Relaxed structures: GeBiSbTe4

Biaxial strain was applied to GeBiSbTe4 in the (100) plane. Positive strain is tensile. Indices refer to the conventional cell of the ordered crystal (P2/m). The atoms and the rest of the lattice relaxed, so that the only stress is the imposed one.

GeBiSbTe4 (P2/m), +1% biaxial strain in the (100) plane, relaxed in PBE (VASP):
{"group": "P2/m", "cell": {"a": 7.448, "b": 4.39, "c": 13.797, "beta": 101.17}, "sites": [["Bi", "2n", 0.3561, 0.5, 0.5812], ["Ge", "1a", 0, 0, 0], ["Ge", "1e", 0.5, 0.5, 0], ["Sb", "2m", 0.1346, 0, 0.4072], ["Te", "2m", 0.2908, 0, 0.8781], ["Te", "2m", 0.4274, 0, 0.2871], ["Te", "2n", 0.0677, 0.5, 0.7223], ["Te", "2n", 0.2101, 0.5, 0.1192]]}

GeBiSbTe4 (P2/m), +2% biaxial strain in the (100) plane, relaxed in PBE (VASP):
{"group": "P2/m", "cell": {"a": 7.361, "b": 4.434, "c": 13.934, "beta": 101.76}, "sites": [["Bi", "2n", 0.3513, 0.5, 0.5748], ["Ge", "1a", 0, 0, 0], ["Ge", "1e", 0.5, 0.5, 0], ["Sb", "2m", 0.1328, 0, 0.402], ["Te", "2m", 0.2896, 0, 0.8796], ["Te", "2m", 0.438, 0, 0.2928], ["Te", "2n", 0.0619, 0.5, 0.7279], ["Te", "2n", 0.2162, 0.5, 0.1195]]}

GeBiSbTe4 (P2/m), +3% biaxial strain in the (100) plane, relaxed in PBE (VASP):
{"group": "P2/m", "cell": {"a": 7.291, "b": 4.477, "c": 14.071, "beta": 102.39}, "sites": [["Bi", "2n", 0.3483, 0.5, 0.573], ["Ge", "1a", 0, 0, 0], ["Ge", "1e", 0.5, 0.5, 0], ["Sb", "2m", 0.1332, 0, 0.3992], ["Te", "2m", 0.2893, 0, 0.8806], ["Te", "2m", 0.4423, 0, 0.2945], ["Te", "2n", 0.0613, 0.5, 0.7298], ["Te", "2n", 0.219, 0.5, 0.1197]]}

GeBiSbTe4 (P2/m), +3% biaxial strain in the (100) plane, other dimensions held, relaxed in PBE (VASP):
{"group": "P2/m", "cell": {"a": 7.533, "b": 4.477, "c": 14.071, "beta": 100.91}, "sites": [["Bi", "2n", 0.3579, 0.5, 0.5756], ["Ge", "1a", 0, 0, 0], ["Ge", "1e", 0.5, 0.5, 0], ["Sb", "2m", 0.1319, 0, 0.3969], ["Te", "2m", 0.2884, 0, 0.8802], ["Te", "2m", 0.4407, 0, 0.294], ["Te", "2n", 0.0569, 0.5, 0.7299], ["Te", "2n", 0.2173, 0.5, 0.1182]]}
